Crystal record: Sc5HfN4 (C2/m)

The starting structure is a calculated one from the Alexandria database (agm003658566).

Method
r2SCAN: meta-GGA DFT (VASP), gave the structure
PBEsol: plane-wave DFT (Quantum ESPRESSO), relaxed for itself
MACE-MPA-0: machine-learned potential, relaxed for itself

Computing times, on virtual CPUs of a shared Intel Xeon server
Method | k-points | One run
r2SCAN (VASP) | 10×5×10 | not given
r2SCAN (GPAW) | 10×5×10 | 71 min on 8 CPUs
PBEsol (Quantum ESPRESSO) | 10×5×10 | not given
MACE-MPA-0 | n/a | under 1 s on 1 CPU
One run is the wall time to compute the 10-atom cell from scratch, at fixed geometry with those k-points, plus any analysis of its bands, orbitals and charges, which differs between methods.

The density of states is a broadened average over interpolated bands, and can be 20% or more from the value at the Fermi level itself.

Structure
The crystal is monoclinic (C2/m). Its primitive cell in extended XYZ format, in Å:
10
Lattice="0 3.2106 0 -1.4978 0 6.281 6.9552 -1.6053 0.0022" pbc="T T T"
N 1.434 0 3.679
N 4.023 1.605 2.604
N 6.574 0 1.597
N -1.116 1.605 4.686
Sc 0 0 0
Sc 3.653 0 4.093
Sc 1.804 1.605 2.19
Sc 4.412 0 1.152
Sc 1.045 1.605 5.132
Hf -0.749 0 3.14

Stability
At 0 K, MACE-MPA-0 finds no imaginary vibration in a supercell of 80 atoms.

Properties
Property | Method and value
Formation energy (eV/atom) | r2SCAN gives −1.752, PBEsol gives −1.711, MACE-MPA-0 gives −1.576
Volume per atom (Å³) | r2SCAN gives 14.03, PBEsol gives 13.66, MACE-MPA-0 gives 14.07
Bulk modulus (GPa) | MACE-MPA-0 gives 131
Density of states at E_F (states/eV per atom) | r2SCAN gives 0.41, PBEsol gives 0.39

It has no band gap in r2SCAN, and the states at the Fermi level are mainly Sc d.